Relaxed structures: AuCu4

Films of AuCu4 with (10-11) faces were cut to different thicknesses. Each has the bulk's composition, and bare surfaces. Indices refer to the conventional cell of the ordered crystal (R-3m). On the cubic axes of the simpler crystal in which Cu and Au aren't told apart, (10-11) is of the type {733}. The in-plane lattice was held at the bulk's, and all atoms relaxed.

AuCu4 (R-3m), relaxed in LDA (Quantum ESPRESSO):
{"group": "R-3m", "cell": {"a": 2.644, "c": 30.582}, "sites": [["Au", "3a", 0, 0, 0], ["Cu", "6c", 0, 0, 0.1982], ["Cu", "6c", 0, 0, 0.4057]]}

The (10-11) surface of AuCu4 (R-3m), 4.6 Å film, relaxed in LDA (Quantum ESPRESSO):
10
Lattice="2.6439 0 0 -1.3219 10.2217 0 0 0 17.1502" pbc="T T F"
Cu 1.322 8.082 6.815
Au 0 10.22 7.173
Cu 0 4.045 7.276
Cu 1.322 5.965 7.879
Cu 0 1.882 8.313
Cu 0 7.827 8.838
Cu 1.322 3.743 9.272
Cu 0 5.663 9.874
Au 1.322 9.71 9.977
Cu 1.322 1.626 10.335

The (10-11) surface of AuCu4 (R-3m), 6.9 Å film, relaxed in LDA (Quantum ESPRESSO):
15
Lattice="2.6439 0 0 -1.3219 10.2217 0 0 0 19.4411" pbc="T T F"
Cu 1.322 8.055 6.864
Au 1.322 0.018 7.149
Cu 0 4.048 7.299
Cu 1.322 5.933 7.999
Cu 0 1.911 8.385
Cu 0 7.794 8.871
Cu 1.322 3.803 9.301
Au 1.322 9.879 9.721
Cu 0 5.734 10.14
Cu 1.322 1.743 10.57
Cu 1.322 7.626 11.056
Cu 0 3.604 11.442
Cu 1.322 5.489 12.142
Au 0 9.519 12.292
Cu 0 1.482 12.577

The (10-11) surface of AuCu4 (R-3m), 9.2 Å film, relaxed in LDA (Quantum ESPRESSO):
20
Lattice="2.6439 0 0 -1.3219 10.2217 0 0 0 21.732" pbc="T T F"
Cu 1.322 8.181 7.007
Au 1.322 0.17 7.05
Cu 0 4.094 7.345
Cu 1.322 5.963 8.067
Cu 0 1.97 8.412
Cu 0 7.764 8.973
Cu 1.322 3.823 9.365
Au 1.322 9.897 9.611
Cu 0 5.726 10.25
Cu 1.322 1.731 10.621
Cu 1.322 7.635 11.111
Cu 0 3.639 11.482
Au 0 9.691 12.121
Cu 1.322 5.543 12.367
Cu 0 1.602 12.759
Cu 0 7.396 13.32
Cu 1.322 3.403 13.665
Cu 0 5.272 14.387
Cu 1.322 1.185 14.725
Au 1.322 9.196 14.682
